Relaxed structures: MoCo3Si4

Biaxial strain was applied to MoCo3Si4 in the (0001) plane. Positive strain is tensile. Indices refer to the conventional cell of the ordered crystal (R3). On the cubic axes of the simpler crystal in which Co and Mo aren't told apart, (0001) is of the type {111}. The atoms and the rest of the lattice relaxed, so that the only stress is the imposed one.

MoCo3Si4 (R3), -1% biaxial strain in the (0001) plane, relaxed in r2SCAN (our DFT code):
{"group": "R3", "cell": {"a": 6.312, "c": 8.081}, "sites": [["Co", "9b", 0.1016, 0.6847, 0.046], ["Mo", "3a", 0, 0, 0.8646], ["Si", "3a", 0, 0, 0.1649], ["Si", "9b", 0.0374, 0.2567, 0.6108]]}

MoCo3Si4 (R3), -1% biaxial strain in the (0001) plane, relaxed in PBEsol (VASP):
{"group": "R3", "cell": {"a": 6.308, "c": 8.063}, "sites": [["Co", "9b", 0.101, 0.6866, 0.0462], ["Mo", "3a", 0, 0, 0.8636], ["Si", "3a", 0, 0, 0.1648], ["Si", "9b", 0.0366, 0.2571, 0.611]]}

MoCo3Si4 (R3), -0.5% biaxial strain in the (0001) plane, relaxed in r2SCAN (our DFT code):
{"group": "R3", "cell": {"a": 6.344, "c": 8.048}, "sites": [["Co", "9b", 0.1008, 0.6839, 0.0457], ["Mo", "3a", 0, 0, 0.8648], ["Si", "3a", 0, 0, 0.1655], ["Si", "9b", 0.0377, 0.2573, 0.6109]]}

MoCo3Si4 (R3), -0.5% biaxial strain in the (0001) plane, relaxed in PBEsol (VASP):
{"group": "R3", "cell": {"a": 6.34, "c": 8.027}, "sites": [["Co", "9b", 0.1001, 0.6859, 0.0459], ["Mo", "3a", 0, 0, 0.8638], ["Si", "3a", 0, 0, 0.1655], ["Si", "9b", 0.0369, 0.2578, 0.611]]}

MoCo3Si4 (R3), +0.5% biaxial strain in the (0001) plane, relaxed in r2SCAN (our DFT code):
{"group": "R3", "cell": {"a": 6.408, "c": 7.982}, "sites": [["Co", "9b", 0.099, 0.6823, 0.0451], ["Mo", "3a", 0, 0, 0.8651], ["Si", "3a", 0, 0, 0.1668], ["Si", "9b", 0.0383, 0.2587, 0.6109]]}

MoCo3Si4 (R3), +0.5% biaxial strain in the (0001) plane, relaxed in PBEsol (VASP):
{"group": "R3", "cell": {"a": 6.403, "c": 7.958}, "sites": [["Co", "9b", 0.098, 0.6844, 0.0454], ["Mo", "3a", 0, 0, 0.864], ["Si", "3a", 0, 0, 0.1669], ["Si", "9b", 0.0373, 0.2592, 0.611]]}

MoCo3Si4 (R3), +1% biaxial strain in the (0001) plane, relaxed in r2SCAN (our DFT code):
{"group": "R3", "cell": {"a": 6.44, "c": 7.949}, "sites": [["Co", "9b", 0.098, 0.6815, 0.0449], ["Mo", "3a", 0, 0, 0.8651], ["Si", "3a", 0, 0, 0.1675], ["Si", "9b", 0.0385, 0.2596, 0.6109]]}

MoCo3Si4 (R3), +1% biaxial strain in the (0001) plane, relaxed in PBEsol (VASP):
{"group": "R3", "cell": {"a": 6.435, "c": 7.923}, "sites": [["Co", "9b", 0.0969, 0.6838, 0.0451], ["Mo", "3a", 0, 0, 0.8641], ["Si", "3a", 0, 0, 0.1676], ["Si", "9b", 0.0374, 0.26, 0.611]]}

MoCo3Si4 (R3), +1% biaxial strain in the (0001) plane, other dimensions held, relaxed in r2SCAN (our DFT code):
{"group": "R3", "cell": {"a": 6.44, "c": 8.015}, "sites": [["Co", "9b", 0.0983, 0.6805, 0.0448], ["Mo", "3a", 0, 0, 0.8656], ["Si", "3a", 0, 0, 0.1671], ["Si", "9b", 0.0392, 0.2591, 0.611]]}

MoCo3Si4 (R3), +1% biaxial strain in the (0001) plane, other dimensions held, relaxed in PBEsol (VASP):
{"group": "R3", "cell": {"a": 6.435, "c": 7.994}, "sites": [["Co", "9b", 0.0974, 0.6828, 0.045], ["Mo", "3a", 0, 0, 0.8645], ["Si", "3a", 0, 0, 0.1671], ["Si", "9b", 0.0381, 0.2595, 0.6111]]}
